Relaxed structures: PbFCl

In PbFCl, every Cl atom was replaced by Br or I. Each began in the structure of PbFCl, and the atoms and the lattice relaxed within its symmetry.

PbFCl (P4/nmm), relaxed in HSE06 (our DFT code):
{"group": "P4/nmm", "origin": 2, "cell": {"a": 4.115, "c": 7.336}, "sites": [["Cl", "2c", 0.25, 0.25, 0.3496], ["F", "2a", 0.25, 0.75, 0], ["Pb", "2c", 0.25, 0.25, 0.7962]]}

PbFCl (P4/nmm), relaxed in vdW-DF3-opt1 (Quantum ESPRESSO):
{"group": "P4/nmm", "origin": 2, "cell": {"a": 4.084, "c": 7.184}, "sites": [["Cl", "2c", 0.25, 0.25, 0.3532], ["F", "2a", 0.25, 0.75, 0], ["Pb", "2c", 0.25, 0.25, 0.7924]]}

PbFCl (P4/nmm), relaxed in r2SCAN+SOC (our DFT code):
{"group": "P4/nmm", "origin": 2, "cell": {"a": 4.099, "c": 7.279}, "sites": [["Cl", "2c", 0.25, 0.25, 0.3497], ["F", "2a", 0.25, 0.75, 0], ["Pb", "2c", 0.25, 0.25, 0.7956]]}

PbFBr (P4/nmm), relaxed in HSE06 (our DFT code):
{"group": "P4/nmm", "origin": 2, "cell": {"a": 4.152, "c": 8.074}, "sites": [["Br", "2c", 0.25, 0.25, 0.3409], ["F", "2a", 0.25, 0.75, 0], ["Pb", "2c", 0.25, 0.25, 0.816]]}

PbFBr (P4/nmm), relaxed in r2SCAN (our DFT code):
{"group": "P4/nmm", "origin": 2, "cell": {"a": 4.177, "c": 7.746}, "sites": [["Br", "2c", 0.25, 0.25, 0.3465], ["F", "2a", 0.25, 0.75, 0], ["Pb", "2c", 0.25, 0.25, 0.8114]]}

PbFBr (P4/nmm), relaxed in vdW-DF3-opt1 (Quantum ESPRESSO):
{"group": "P4/nmm", "origin": 2, "cell": {"a": 4.169, "c": 7.538}, "sites": [["Br", "2c", 0.25, 0.25, 0.353], ["F", "2a", 0.25, 0.75, 0], ["Pb", "2c", 0.25, 0.25, 0.8059]]}

PbFBr (P4/nmm), relaxed in r2SCAN+SOC (our DFT code):
{"group": "P4/nmm", "origin": 2, "cell": {"a": 4.161, "c": 7.817}, "sites": [["Br", "2c", 0.25, 0.25, 0.3455], ["F", "2a", 0.25, 0.75, 0], ["Pb", "2c", 0.25, 0.25, 0.8121]]}

PbFI (P4/nmm), relaxed in HSE06 (our DFT code):
{"group": "P4/nmm", "origin": 2, "cell": {"a": 4.204, "c": 9.929}, "sites": [["F", "2a", 0.25, 0.75, 0], ["I", "2c", 0.25, 0.25, 0.3097], ["Pb", "2c", 0.25, 0.25, 0.8524]]}

PbFI (P4/nmm), relaxed in r2SCAN (our DFT code):
{"group": "P4/nmm", "origin": 2, "cell": {"a": 4.217, "c": 9.361}, "sites": [["F", "2a", 0.25, 0.75, 0], ["I", "2c", 0.25, 0.25, 0.3242], ["Pb", "2c", 0.25, 0.25, 0.8457]]}

PbFI (P4/nmm), relaxed in vdW-DF3-opt1 (Quantum ESPRESSO) (doubtful: it relaxed to a cell whose proportions differ from the given one's by over 8%):
{"group": "P4/nmm", "origin": 2, "cell": {"a": 4.197, "c": 8.87}, "sites": [["F", "2a", 0.25, 0.75, 0], ["I", "2c", 0.25, 0.25, 0.339], ["Pb", "2c", 0.25, 0.25, 0.8365]]}

PbFI (P4/nmm), relaxed in r2SCAN+SOC (our DFT code):
{"group": "P4/nmm", "origin": 2, "cell": {"a": 4.21, "c": 9.373}, "sites": [["F", "2a", 0.25, 0.75, 0], ["I", "2c", 0.25, 0.25, 0.3243], ["Pb", "2c", 0.25, 0.25, 0.8453]]}

PbFBr (P4/nmm), held on the lattice of PbFCl, relaxed in HSE06 (our DFT code):
{"group": "P4/nmm", "origin": 2, "cell": {"a": 4.116, "c": 7.331}, "sites": [["Br", "2c", 0.25, 0.25, 0.3552], ["F", "2a", 0.25, 0.75, 0], ["Pb", "2c", 0.25, 0.25, 0.8021]]}

PbFBr (P4/nmm), held on the lattice of PbFCl, relaxed in vdW-DF3-opt1 (Quantum ESPRESSO):
{"group": "P4/nmm", "origin": 2, "cell": {"a": 4.084, "c": 7.185}, "sites": [["Br", "2c", 0.25, 0.25, 0.3566], ["F", "2a", 0.25, 0.75, 0], ["Pb", "2c", 0.25, 0.25, 0.7996]]}

PbFBr (P4/nmm), held on the lattice of PbFCl, relaxed in r2SCAN+SOC (our DFT code):
{"group": "P4/nmm", "origin": 2, "cell": {"a": 4.098, "c": 7.282}, "sites": [["Br", "2c", 0.25, 0.25, 0.354], ["F", "2a", 0.25, 0.75, 0], ["Pb", "2c", 0.25, 0.25, 0.802]]}
